Computed properties of BiGa3S2Te4 (R3m)

This crystal was modelled from BiSb3S2Te4 (R3m; itself made from BiSb3Te6 by substitution) by replacing Sb by Sc, then replacing Sc by Ga.

How was it computed?
r2SCAN+D3(BJ): meta-GGA DFT, gave the structure
HSE06+D3(BJ): hybrid DFT, relaxed for itself

Computing times, on virtual CPUs of a shared AMD EPYC server
Method | k-points | One run
r2SCAN+D3(BJ) | 9×9×9 | 2.8 min on 2 CPUs
r2SCAN+D3(BJ)-ATM+SOC | 9×9×9 | 4.5 min on 4 CPUs
HISS | 5×5×5 | 2.1 min on 6 CPUs
HSE06+D3(BJ) | 9×9×9 | 3.3 min on 16 CPUs
One run is the wall time to compute the 10-atom cell from scratch, at fixed geometry with those k-points, plus any analysis of its bands, orbitals and charges, which differs between methods.

A machine-learned potential finds that this structure, once disturbed, distorts and gains at least 45 meV per atom. The formation energy's elemental references include the S8 molecule. HSE06+D3(BJ): In tests on layered crystals, this functional made a layer's own lattice about 1% too small, and put the layers about 3% too close. HSE06+D3(BJ) tends to make a metal's bands too wide and its moments too large, so a GGA is often nearer to measurement. The density of states is a broadened average over interpolated bands, and can be 20% or more from the value at the Fermi level itself.

What does the calculation predict?
Formation energy (eV/atom): r2SCAN+D3(BJ) gives −0.278, HSE06+D3(BJ) gives −0.302
Volume per atom (Å³): r2SCAN+D3(BJ) gives 26.12, HSE06+D3(BJ) gives 24.59
Density of states at E_F (states/eV per atom): r2SCAN+D3(BJ) gives 0.26, HSE06+D3(BJ) gives 0.22
Highest phonon at Γ (cm⁻¹): r2SCAN+D3(BJ) gives 260

It has no band gap in r2SCAN+D3(BJ), and the states at the Fermi level are mainly Te p. It has none in HSE06+D3(BJ) either.

What is known of its stability?
At 0 K, r2SCAN+D3(BJ) finds it unstable, with imaginary vibration at the zone centre (down to 78i cm⁻¹).

Where are the atoms?
{"space_group": "R3m (No. 160, hexagonal axes)", "abc_angstrom": [3.944, 3.944, 58.153], "angles": [90, 90, 120], "sites": [["S", "3a", 0, 0, 0.8933], ["S", "3a", 0, 0, 0.3866], ["Ga", "3a", 0, 0, 0.7025], ["Ga", "3a", 0, 0, 0.3035], ["Ga", "3a", 0, 0, 0.7967], ["Te", "3a", 0, 0, 0.6121], ["Te", "3a", 0, 0, 0.1059], ["Te", "3a", 0, 0, 0.0025], ["Te", "3a", 0, 0, 0.4957], ["Bi", "3a", 0, 0, 0.2012]]}